Magnetic moments of ErCo8Al3 (P3m1)

The starting structure is that of Mg3ScZn8 (P3m1), with Sc replaced by Er, Zn replaced by Co, and Mg replaced by Al.

VASP relaxed the atoms and the lattice in PBE, with PBE PAW potentials (Al, Co, Er_3), a 520 eV cutoff, Gaussian smearing of 0.1 eV and 7×7×4 k-points along the computed cell's own vectors. The spins are collinear and spin–orbit coupling is left out, so no moment has an orbital part. An atom's moment is the part within a sphere round it, so the atoms' moments needn't add up to the cell's. In a test, such moments on V to Ni lay typically 0.2 to 0.4 μB from measured ordered moments. In a test, a search of spin orders like the one below ended with antiparallel spins for three in four known antiferromagnets, and with parallel ones for seven in eight ferromagnets.

Computing times, on virtual CPUs of a shared Intel Xeon server
Method | k-points | Work | Runs | Total CPU time
PBE (VASP) | 7×7×4 | 1 cell of 12 atoms, relaxed | 6 | 7.1 h
A total includes any relaxation, mostly from another method's geometry, and further runs for band edges, spin states, other properties or references, whose cells and meshes can differ.

The 4f electrons of Er are frozen in the core, as in Er³⁺, so no computed moment includes theirs. By Hund's rules the free ion has 9 μB, from spin and orbit together, and a crystal's field can lower that. The PBE formation energy is against the pure elements, each relaxed by the same method, and has no fitted corrections. In a test on known compounds, such values lay typically 0.05 eV per atom from measured enthalpies, and over 0.18 in one case of ten. It doesn't show whether the crystal is stable against other compounds.

Net spin moment of the 12-atom cell, without the 4f electrons of Er: PBE gives 9.27 μB
Formation energy: PBE gives −0.209 eV/atom
Volume: PBE gives 12.86 Å³ per atom

In PBE the state given has parallel spins, and no gap or one of under 0.1 eV. Its spins started with sizes of 2.5 μB on Co. The crystal was first relaxed from a start with parallel spins, and two other patterns of signs were then tried at that geometry. The first state is the one given. The nearest other had antiparallel spins that cancel, and lay 15 meV per atom of Co above it. An order that wasn't tried may lie lower. The relaxation kept the symmetry of the atoms and their starting spins. Any distortions of under 0.02 Å were then averaged out.

The crystal is trigonal (P3m1). Its 12-atom cell in fractional coordinates:
a, b, c = 4.772, 4.772, 7.826 Å; α, β, γ = 90°, 90°, 120°
Al 0.6667 0.3333 0.4138
Al 0.6667 0.3333 0.0613
Al 0 0 0.9493
Co 0.5054 0.0109 0.7615
Co 0.5054 0.4946 0.7615
Co 0.9891 0.4946 0.7615
Co 0.1631 0.3262 0.2427
Co 0.1631 0.8369 0.2427
Co 0.6738 0.8369 0.2427
Co 0.3333 0.6667 0.4974
Co 0.3333 0.6667 0.9977
Er 0 0 0.5681

Spin moments in μB, without the 4f electrons of Er, in the same order of atoms:
PBE: −0.02 −0.02 −0.02 1.22 1.22 1.22 1.20 1.20 1.20 1.22 1.38 −0.29